Relaxed structures: Ni3InBi

Films of Ni3InBi with (11-20) faces were cut to different thicknesses. Each has the bulk's composition, and bare surfaces. Indices refer to the conventional cell of the ordered crystal (P-6m2). The in-plane lattice was held at the bulk's, and all atoms relaxed.

Ni3InBi (P-6m2), relaxed in r2SCAN (VASP):
{"group": "P-6m2", "cell": {"a": 4.268, "c": 5.149}, "sites": [["Bi", "1f", "2/3", "1/3", 0.5], ["In", "1a", 0, 0, 0], ["Ni", "1b", 0, 0, 0.5], ["Ni", "2h", "1/3", "2/3", 0.2478]]}

Ni3InBi (P-6m2), relaxed in PBEsol (VASP):
{"group": "P-6m2", "cell": {"a": 4.25, "c": 5.113}, "sites": [["Bi", "1f", "2/3", "1/3", 0.5], ["In", "1a", 0, 0, 0], ["Ni", "1b", 0, 0, 0.5], ["Ni", "2h", "1/3", "2/3", 0.2478]]}

The (11-20) surface of Ni3InBi (P-6m2), 4.3 Å film, relaxed in r2SCAN (VASP):
10
Lattice="5.1502 0 0 0 7.3939 0 0 0 15.125" pbc="T T F"
Bi 2.575 6.9 6.056
In 0 3.205 6.332
Ni 2.575 3.205 6.514
Ni 1.327 1.355 7.561
Ni 3.823 1.355 7.561
Ni 1.327 5.052 7.564
Ni 3.823 5.052 7.564
Ni 2.575 6.902 8.611
In 0 6.902 8.793
Bi 2.575 3.203 9.069

The (11-20) surface of Ni3InBi (P-6m2), 4.3 Å film, relaxed in PBEsol (VASP):
10
Lattice="5.1133 0 0 0 7.3612 0 0 0 15.125" pbc="T T F"
Bi 2.557 6.869 6.067
In 0 3.191 6.327
Ni 2.557 3.191 6.511
Ni 1.309 1.349 7.561
Ni 3.804 1.349 7.561
Ni 1.309 5.03 7.564
Ni 3.804 5.03 7.564
Ni 2.557 6.871 8.614
In 0 6.871 8.798
Bi 2.557 3.188 9.058

The (11-20) surface of Ni3InBi (P-6m2), 6.4 Å film, relaxed in r2SCAN (VASP):
15
Lattice="5.1502 0 0 0 7.3939 0 0 0 17.2501" pbc="T T F"
Bi 2.575 6.349 6.19
Ni 2.575 3.803 6.569
Ni 1.257 1.236 6.731
Ni 3.893 1.236 6.731
In 0 3.592 6.726
Bi 2.575 2.406 8.625
Ni 1.354 4.95 8.625
Ni 3.796 4.95 8.625
In 0 7.21 8.625
Ni 2.575 7.202 8.625
Ni 1.257 1.236 10.519
Ni 3.893 1.236 10.519
In 0 3.592 10.524
Ni 2.575 3.803 10.681
Bi 2.575 6.349 11.06

The (11-20) surface of Ni3InBi (P-6m2), 6.4 Å film, relaxed in PBEsol (VASP):
15
Lattice="5.1133 0 0 0 7.3612 0 0 0 17.2501" pbc="T T F"
Bi 2.557 6.277 6.249
Ni 2.557 3.716 6.517
Ni 1.262 1.246 6.73
Ni 3.851 1.246 6.73
In 0 3.581 6.739
Bi 2.557 2.438 8.625
Ni 1.336 4.948 8.625
Ni 3.777 4.948 8.625
In 0 7.212 8.625
Ni 2.557 7.21 8.625
Ni 1.262 1.246 10.52
Ni 3.851 1.246 10.52
In 0 3.581 10.511
Ni 2.557 3.716 10.733
Bi 2.557 6.277 11.001

The (11-20) surface of Ni3InBi (P-6m2), 8.5 Å film, relaxed in r2SCAN (VASP):
20
Lattice="5.1502 0 0 0 7.3939 0 0 0 19.3751" pbc="T T F"
Bi 2.575 6.192 6.106
Ni 2.575 3.61 6.592
Ni 1.308 1.279 6.734
Ni 3.842 1.279 6.734
In 0 3.545 6.68
Ni 2.575 7.313 8.349
Ni 1.29 5.016 8.463
Ni 3.86 5.016 8.463
In 0 0.027 8.765
Bi 2.575 2.461 8.807
In 0 3.723 10.61
Bi 2.575 6.158 10.568
Ni 1.29 1.319 10.912
Ni 3.86 1.319 10.912
Ni 2.575 3.616 11.026
Ni 1.308 4.976 12.641
Ni 3.842 4.976 12.641
In 0 7.242 12.695
Ni 2.575 7.307 12.783
Bi 2.575 2.495 13.269

The (11-20) surface of Ni3InBi (P-6m2), 8.5 Å film, relaxed in PBEsol (VASP):
20
Lattice="5.1133 0 0 0 7.3612 0 0 0 19.3751" pbc="T T F"
Bi 2.557 6.166 6.131
Ni 2.557 3.585 6.584
Ni 1.292 1.269 6.743
Ni 3.821 1.269 6.743
In 0 3.533 6.688
Ni 2.557 7.282 8.367
Ni 1.283 4.994 8.465
Ni 3.831 4.994 8.465
In 0 0.033 8.776
Bi 2.557 2.454 8.8
In 0 3.714 10.599
Bi 2.557 6.134 10.575
Ni 1.283 1.314 10.91
Ni 3.831 1.314 10.91
Ni 2.557 3.601 11.008
Ni 1.292 4.95 12.632
Ni 3.821 4.95 12.632
In 0 7.214 12.687
Ni 2.557 7.266 12.791
Bi 2.557 2.485 13.244
